Mg2Sn2STe3 (P4mm)

Mg2Sn2STe3 was built from Pb2Sn2STe3 (P4mm; itself made from Pb4SSe3 by substitution) by replacing Pb by Mg.

VASP relaxed the cell in r2SCAN, with PBE PAW potentials (Mg, S, Sn_d, Te), a 500 eV cutoff, Gaussian smearing of 0.1 eV. That geometry also served for the hybrid HSE06 (VASP). A copy was also relaxed with PBEsol (VASP).

Computing times, on virtual CPUs of a shared AMD EPYC server
Method | k-points | One run
r2SCAN (VASP) | 9×9×3 | 3.5 min on 1 CPU
PBEsol (VASP) | 9×9×3 | 86 s on 1 CPU
v2-sregTM (VASP) | 9×9×3 | 2.7 min on 1 CPU
LAK (VASP) | 9×9×3 | 3.7 min on 1 CPU
HSE06 (VASP) | 5×5×2 | 5.3 min on 16 CPUs
One run is the wall time to compute the 8-atom cell from scratch, at fixed geometry with those k-points, plus any analysis of its bands, orbitals and charges, which differs between methods.

A machine-learned potential finds that this structure, once disturbed, distorts and gains at least 11 meV per atom. Spin-orbit coupling is left out of the properties listed below, though the crystal holds Te. The formation energy's elemental references include the S8 molecule. Optical values are for the mean permittivity over polarisations, from direct transitions, broadened by 0.1 eV or more, and lack excitons, local fields and phonons. They have a k-mesh of their own (14×14×6), which can leave them a few per cent off. For HSE06 they come from the transitions of r2SCAN, all moved by the difference between the direct gaps, which can jump by a few tenths of an eV where that gap changes its k-point or its bands. The onset of absorption is not the band gap. In tests on known crystals, it was typically 23% too low in PBEsol and 8% too low in r2SCAN, but 9% too high with the hybrid HSE06.

The crystal is tetragonal (P4mm). Its primitive cell in JSON:
{"lattice_angstrom": [[4.2837, 0.0, 0.0], [0.0, 4.2837, 0.0], [0.0, 0.0, 12.1802]], "species": ["S", "Sn", "Sn", "Te", "Te", "Te", "Mg", "Mg"], "fractional": [[0.0, 0.0, 0.5232], [0.0, 0.0, 0.243], [0.5, 0.5, 0.5102], [0.5, 0.5, 0.2415], [0.0, 0.0, 0.9944], [0.5, 0.5, 0.7603], [0.5, 0.5, 0.9998], [0.0, 0.0, 0.7277]]}

Band gap (eV): r2SCAN gives 0.22, HSE06 gives 0.33
Formation energy (eV/atom): r2SCAN gives −0.626, PBEsol gives −0.568
Volume per atom (Å³): r2SCAN gives 27.94, PBEsol gives 26.94
Onset of strong absorption (10 per μm), in eV: r2SCAN gives 1.06, HSE06 gives 1.12

At 0 K, the machine-learned potential PET-OMat-S finds it unstable, with imaginary vibration at the zone centre (down to 99i cm⁻¹).